Relaxed structures: Bi2FeAlO6

One point defect at a time was put into Bi2FeAlO6: Fe-on-Al antisite; Fe vacancy; Al-on-Bi antisite (site 2 of 2). The perfect cell has 40 atoms. Its lattice was held, and the atoms relaxed.

A neutral Fe-on-Al antisite in Bi2FeAlO6 (R3), 40-atom cell, spin-polarized, not the ground state, relaxed in PBEsol (VASP):
{"group": "R3", "cell": {"a": 10.948, "c": 13.556}, "sites": [["Al", "9b", 0.0001, 0.501, 0.7839], ["Bi", "3a", 0, 0, 0.0079], ["Bi", "3a", 0, 0, 0.507], ["Bi", "9b", 0.0001, 0.4985, 0.5043], ["Bi", "9b", 0.1646, 0.3356, 0.3423], ["Fe", "3a", 0, 0, 0.2797], ["Fe", "3a", 0, 0, 0.7858], ["Fe", "9b", 0.0002, 0.5013, 0.2773], ["O", "9b", 0.0016, 0.2787, 0.0445], ["O", "9b", 0.0519, 0.1768, 0.212], ["O", "9b", 0.0554, 0.6829, 0.2131], ["O", "9b", 0.0578, 0.889, 0.7102], ["O", "9b", 0.1186, 0.4416, 0.2071], ["O", "9b", 0.1208, 0.6716, 0.7181], ["O", "9b", 0.1585, 0.0577, 0.8719], ["O", "9b", 0.164, 0.1204, 0.3833]]}

A neutral Al-on-Bi antisite (site 2 of 2) in Bi2FeAlO6 (R3), 40-atom cell, spin-polarized, not the ground state, relaxed in PBEsol (VASP):
{"group": "R3", "cell": {"a": 10.948, "c": 13.556}, "sites": [["Al", "3a", 0, 0, 0.7837], ["Al", "3a", 0, 0, 0.9846], ["Al", "9b", 0.0094, 0.5041, 0.7811], ["Bi", "3a", 0, 0, 0.5028], ["Bi", "9b", 0.0005, 0.4965, 0.0095], ["Bi", "9b", 0.1674, 0.3367, 0.8393], ["Fe", "3a", 0, 0, 0.2757], ["Fe", "9b", 0.1701, 0.3409, 0.6103], ["O", "9b", 0.0023, 0.8255, 0.0448], ["O", "9b", 0.0455, 0.3744, 0.7157], ["O", "9b", 0.0497, 0.6728, 0.2053], ["O", "9b", 0.0499, 0.8776, 0.7162], ["O", "9b", 0.0593, 0.1805, 0.2142], ["O", "9b", 0.1199, 0.4424, 0.2118], ["O", "9b", 0.1453, 0.0314, 0.883], ["O", "9b", 0.1699, 0.1162, 0.3813]]}
